Relaxed structures: Ti3NbN

One point defect at a time was put into Ti3NbN: N vacancy; Nb interstitial. The perfect cell has 35 atoms. Its lattice was held, and the atoms relaxed.

Ti3NbN (Pm-3m), relaxed in r2SCAN+D3(BJ)+SOC:
{"group": "Pm-3m", "cell": {"a": 4.145}, "sites": [["N", "1b", 0.5, 0.5, 0.5], ["Nb", "1a", 0, 0, 0], ["Ti", "3c", 0, 0.5, 0.5]]}

A neutral N vacancy in Ti3NbN (Pm-3m), 35-atom cell, relaxed in r2SCAN:
34
Lattice="-4.1675 -4.1675 -4.1675 4.1675 -8.3351 0 -8.3351 0 4.1675" pbc="T T T"
Ti -4.177 -10.43 -2.106
N -2.107 -10.418 -2.092
Ti -0.039 -10.411 -2.097
Ti -2.106 -8.344 -2.094
Ti -4.176 -6.257 -2.08
N -2.092 -6.274 -2.083
Ti 0 -6.251 -2.084
N -6.252 -6.243 -2.061
Ti -6.256 -4.159 -2.077
Ti -2.098 -4.206 -2.077
Ti -6.245 -10.433 -0.039
Nb -8.289 -8.365 0.039
Nb -4.206 -8.382 0.03
Nb 0.03 -8.374 -0.047
Ti -10.412 -6.256 0.009
Ti -2.095 -6.274 -0.009
Ti -6.24 -6.229 0.009
Ti 2.077 -6.247 -0.009
Nb -8.365 -4.129 0.047
Nb -4.129 -4.121 -0.03
Nb -0.046 -4.138 -0.039
Ti -6.251 -2.084 0
Ti -2.09 -2.07 0.039
Nb 0 0 0
Ti -6.238 -8.296 2.077
Ti -2.079 -8.344 2.077
N -2.083 -6.26 2.061
N -6.243 -6.229 2.083
Ti -4.159 -6.245 2.08
Ti -6.229 -4.158 2.094
Ti -2.084 -4.168 2.084
Ti -8.296 -2.091 2.097
N -6.228 -2.084 2.092
Ti -4.158 -2.073 2.106

A neutral N vacancy in Ti3NbN (Pm-3m), 35-atom cell, relaxed in PBEsol:
34
Lattice="-4.1312 -4.1313 -4.1313 4.1314 -8.2626 -0.0001 -8.2626 0.0001 4.1314" pbc="T T T"
Ti -4.138 -10.342 -2.09
N -2.082 -10.327 -2.073
Ti -0.031 -10.318 -2.081
Ti -2.089 -8.27 -2.079
Ti -4.139 -6.203 -2.065
N -2.073 -6.214 -2.065
Ti 0 -6.197 -2.066
Ti -2.082 -4.163 -2.057
Ti -6.197 -4.123 -2.06
N -6.198 -6.19 -2.049
Ti -6.188 -10.344 -0.031
Nb -8.217 -8.291 0.037
Nb -4.169 -8.308 0.029
Nb 0.029 -8.299 -0.045
Ti -10.323 -6.198 0.008
Ti -6.183 -6.173 0.007
Ti -2.079 -6.22 -0.007
Ti 2.06 -6.196 -0.008
Nb -8.292 -4.094 0.045
Nb -4.094 -4.086 -0.029
Nb -0.046 -4.103 -0.037
Ti -6.197 -2.066 0
Ti -2.074 -2.049 0.031
Nb 0 0 0
N -2.065 -6.204 2.049
Ti -2.065 -8.27 2.06
Ti -6.18 -8.231 2.057
N -6.19 -6.18 2.065
Ti -4.123 -6.191 2.065
Ti -6.173 -4.124 2.079
Ti -2.066 -4.131 2.066
Ti -8.231 -2.076 2.081
N -6.18 -2.067 2.072
Ti -4.124 -2.051 2.09

A neutral N vacancy in Ti3NbN (Pm-3m), 35-atom cell, relaxed in r2SCAN+D3(BJ)+SOC:
34
Lattice="-4.1445 -4.1445 -4.1445 4.1445 -8.289 0 -8.289 0 4.1445" pbc="T T T"
Ti -4.152 -10.372 -2.093
N -2.091 -10.36 -2.08
Ti -0.03 -10.354 -2.084
Ti -2.093 -8.297 -2.083
N -6.218 -6.209 -2.054
Ti -4.153 -6.222 -2.069
N -2.08 -6.235 -2.071
Ti 0 -6.217 -2.072
Ti -2.085 -4.174 -2.066
Ti -6.22 -4.136 -2.067
Ti -6.211 -10.374 -0.03
Nb -8.245 -8.318 0.036
Nb -4.181 -8.333 0.029
Nb 0.029 -8.325 -0.044
Ti -10.356 -6.22 0.008
Ti -6.206 -6.196 0.008
Ti -2.083 -6.237 -0.008
Ti 2.067 -6.213 -0.008
Nb -8.318 -4.108 0.044
Nb -4.108 -4.1 -0.029
Nb -0.044 -4.116 -0.036
Ti -6.217 -2.072 0
Ti -2.078 -2.06 0.03
Nb 0 0 0
Ti -6.204 -8.26 2.066
Ti -2.069 -8.297 2.067
N -6.209 -6.199 2.071
Ti -4.136 -6.212 2.069
N -2.071 -6.225 2.054
Ti -6.196 -4.137 2.083
Ti -2.072 -4.145 2.072
Ti -8.259 -2.08 2.084
N -6.198 -2.074 2.08
Ti -4.137 -2.061 2.093

A neutral Nb interstitial in Ti3NbN (Pm-3m), 35-atom cell, relaxed in r2SCAN:
36
Lattice="-4.1675 -4.1675 -4.1675 4.1675 -8.3351 0 -8.3351 0 4.1675" pbc="T T T"
Nb -0.898 -8.491 -3.232
Ti -5.855 -8.418 -2.215
Ti -4.249 -10.795 -2.097
N -2.151 -10.468 -2.056
N -2.066 -6.418 -2.109
Ti -4.153 -6.107 -2.098
Ti -6.186 -4.203 -2.146
N -2.116 -2.104 -2.07
N -6.257 -6.289 -2.029
Ti -2.068 -4.205 -2.045
Ti -0.001 -10.572 -1.901
Ti -2.737 -8.476 -1.762
Nb -7.608 -7.794 -0.573
Nb -0.078 -8.406 -0.101
Ti -6.286 -10.458 0.016
Ti 1.916 -6.429 0.02
Ti -2.153 -6.297 -0.009
Ti -10.454 -6.178 -0.013
Nb -8.388 -4.234 0.048
Nb -0.001 -4.23 -0.03
Ti -6.394 -2.307 0.03
Ti -2.019 -2.053 0.012
Nb -0.004 -0.018 0
Nb -4.33 -8.395 0.116
Ti -6.005 -5.911 0.094
Nb -4.054 -4.133 0.108
Ti -4.225 -1.807 1.9
Ti -2.303 -8.379 1.998
Ti -6.249 -8.324 2.034
Ti -8.282 -6.192 2.028
N -2.088 -6.314 2.073
N -6.193 -6.216 2.142
Ti -8.382 -2.183 2.11
N -6.283 -2.091 2.08
Ti -4.125 -6.103 2.25
Ti -6.199 -4.127 2.283

A neutral Nb interstitial in Ti3NbN (Pm-3m), 35-atom cell, relaxed in PBEsol:
36
Lattice="-4.1312 -4.1313 -4.1313 4.1314 -8.2626 -0.0001 -8.2626 0.0001 4.1314" pbc="T T T"
Nb -0.897 -8.395 -3.186
Ti -5.782 -8.357 -2.205
Ti -4.211 -10.736 -2.09
N -2.044 -6.377 -2.092
Ti -4.114 -6.059 -2.088
Ti -6.109 -4.169 -2.139
N -2.098 -2.085 -2.052
N -2.133 -10.375 -2.037
N -6.21 -6.243 -2.003
Ti -2.062 -4.174 -2.02
Ti -0.003 -10.47 -1.874
Ti -2.742 -8.415 -1.73
Nb -7.525 -7.716 -0.581
Nb -0.081 -8.326 -0.119
Ti -6.244 -10.372 0.014
Ti 1.919 -6.372 0.024
Ti -2.154 -6.246 -0.013
Ti -10.348 -6.105 -0.013
Nb -8.319 -4.196 0.041
Nb 0.008 -4.204 -0.029
Ti -6.344 -2.312 0.031
Ti -1.998 -2.036 0.015
Nb -0.008 -0.015 -0.006
Nb -4.32 -8.336 0.12
Ti -5.947 -5.831 0.09
Nb -4.006 -4.088 0.127
Ti -4.188 -1.758 1.88
Ti -2.315 -8.308 1.965
Ti -6.201 -8.249 2.011
Ti -8.202 -6.116 2.005
N -2.067 -6.264 2.051
N -6.137 -6.156 2.12
Ti -8.311 -2.192 2.094
N -6.23 -2.069 2.06
Ti -4.089 -6.042 2.235
Ti -6.118 -4.085 2.291

A neutral Nb interstitial in Ti3NbN (Pm-3m), 35-atom cell, relaxed in r2SCAN+D3(BJ)+SOC:
36
Lattice="-4.1445 -4.1445 -4.1445 4.1445 -8.289 0 -8.289 0 4.1445" pbc="T T T"
Nb -0.895 -8.449 -3.218
Ti -5.817 -8.372 -2.204
Ti -4.224 -10.741 -2.086
N -2.054 -6.384 -2.096
Ti -4.129 -6.071 -2.088
Ti -6.148 -4.18 -2.136
N -2.105 -2.092 -2.058
N -2.137 -10.408 -2.045
N -6.224 -6.257 -2.017
Ti -2.057 -4.184 -2.033
Ti -0.002 -10.512 -1.888
Ti -2.724 -8.429 -1.748
Nb -7.561 -7.749 -0.573
Nb -0.082 -8.359 -0.104
Ti -6.252 -10.4 0.016
Ti 1.904 -6.397 0.019
Ti -2.146 -6.261 -0.008
Ti -10.396 -6.142 -0.013
Nb -8.342 -4.211 0.046
Nb -0.001 -4.208 -0.029
Ti -6.362 -2.299 0.03
Ti -2.006 -2.04 0.013
Nb -0.003 -0.014 -0.002
Nb -4.309 -8.35 0.116
Ti -5.969 -5.873 0.092
Nb -4.029 -4.106 0.112
Ti -4.202 -1.793 1.887
Ti -6.214 -8.279 2.023
Ti -2.296 -8.331 1.984
Ti -8.237 -6.158 2.016
N -2.077 -6.278 2.061
N -6.16 -6.183 2.127
Ti -8.335 -2.175 2.1
N -6.248 -2.08 2.068
Ti -4.103 -6.065 2.241
Ti -6.164 -4.105 2.276
